Computed properties of Li2SnTe3 (Imm2)

Li2SnTe3 was derived from Cu2GeTe3 (Imm2) by replacing Cu by Li, then replacing Ge by Sn.

Method
Structure relaxed by HSE06 in the program VASP. Relaxed separately: r2SCAN (VASP), the machine-learned potential PET-OMAD-S+D3(BJ) and MS2 (GPAW).

Computing times, on virtual CPUs of a shared Intel Xeon server
Method | k-points | One run
HSE06 (VASP) | 4×4×4 | not given
r2SCAN (VASP) | 6×6×6 | not given
MS2 (GPAW) | 6×6×6 | 4.8 min on 8 CPUs
TM (VASP) | 6×6×6 | not given
SCAN0 (VASP) | 4×4×4 | not given
PET-OMAD-S+D3(BJ) | n/a | under 1 s on 1 CPU
One run is the wall time to compute the 6-atom cell from scratch, at fixed geometry with those k-points, plus any analysis of its bands, orbitals and charges, which differs between methods. Semilocal runs correct the energies, forces and stresses of HSE06 (VASP) and SCAN0 (VASP) for a coarse k-mesh, and a single run's time leaves them out.

Spin-orbit coupling is left out of the properties listed below, though the crystal holds Te. The HSE06 k-mesh is coarse, which can put its gap about 0.05 eV off.

Structure
The crystal is orthorhombic, Imm2 (No. 44), with a = 4.450 Å, b = 13.524 Å, c = 6.467 Å. Its sites are Li 4d (0, 0.3309, 0.998); Sn 2a (0, 0, 0.035); Te 2b (0, 1/2, 0.260), 4d (0, 0.1694, 0.258). Li has 4 Te at 2.71 to 2.85 Å; Sn has 4 Te at 2.70 to 2.85 Å.

Properties
Property | HSE06 | r2SCAN | PET-OMAD-S+D3(BJ) | MS2
Band gap (eV) | 1.15 | 0.68 | n/a | 0.74
Formation energy (eV/atom) | −0.679 | −0.697 | −0.493 | n/a
Volume per atom (Å³) | 32.44 | 32.63 | 29.66 | 32.21
Harmonic-mean electron mass (m_e) | n/a | 0.288 | n/a | n/a
Highest TO phonon at Γ (cm⁻¹) | n/a | n/a | 391 | n/a

In HSE06 the gap is indirect; the valence edge is mainly Te p. SCAN0 typically makes a semiconductor's gap 0.7 eV too wide. The hybrid SCAN0 in the program VASP disagrees on the band gap, giving 1.96 eV. Local-orbital vdW-DF-C09 in the program SIESTA disagrees on the band gap, giving 0.34 eV.

Stability
At 0 K, PBEsol in the program VASP finds it unstable against strain.